Relaxed structures: Sn2SiGeO8

In Sn2SiGeO8, every Sn atom was replaced by W or Pb. Each began in the structure of Sn2SiGeO8, and the atoms and the lattice relaxed within its symmetry.

Pb2SiGeO8 (Pm), relaxed in PBE (Quantum ESPRESSO):
{"group": "Pm", "cell": {"a": 4.618, "b": 3.112, "c": 9.725, "beta": 90.52}, "sites": [["Ge", "1a", 0.0011, 0, 0.3995], ["O", "1a", 0.2676, 0, 0.2479], ["O", "1a", 0.3273, 0, 0.686], ["O", "1a", 0.6953, 0, 0.5293], ["O", "1a", 0.7157, 0, 0.0399], ["O", "1b", 0.2113, 0.5, 0.9532], ["O", "1b", 0.2197, 0.5, 0.4834], ["O", "1b", 0.7494, 0.5, 0.7455], ["O", "1b", 0.8257, 0.5, 0.3143], ["Pb", "1a", 0.9927, 0, 0.8476], ["Pb", "1b", 0.4971, 0.5, 0.1449], ["Si", "1b", 0.4972, 0.5, 0.6086]]}

Pb2SiGeO8 (Pm), held on the lattice of Sn2SiGeO8, relaxed in PBE (Quantum ESPRESSO):
{"group": "Pm", "cell": {"a": 4.554, "b": 3.039, "c": 9.259, "beta": 90.52}, "sites": [["Ge", "1a", 0.9974, 0, 0.3983], ["O", "1a", 0.2564, 0, 0.2432], ["O", "1a", 0.3193, 0, 0.6869], ["O", "1a", 0.6907, 0, 0.5304], ["O", "1a", 0.7444, 0, 0.0465], ["O", "1b", 0.2152, 0.5, 0.4807], ["O", "1b", 0.2405, 0.5, 0.9472], ["O", "1b", 0.7418, 0.5, 0.7508], ["O", "1b", 0.8146, 0.5, 0.3135], ["Pb", "1a", 0.9911, 0, 0.8503], ["Pb", "1b", 0.4952, 0.5, 0.1428], ["Si", "1b", 0.4934, 0.5, 0.6093]]}
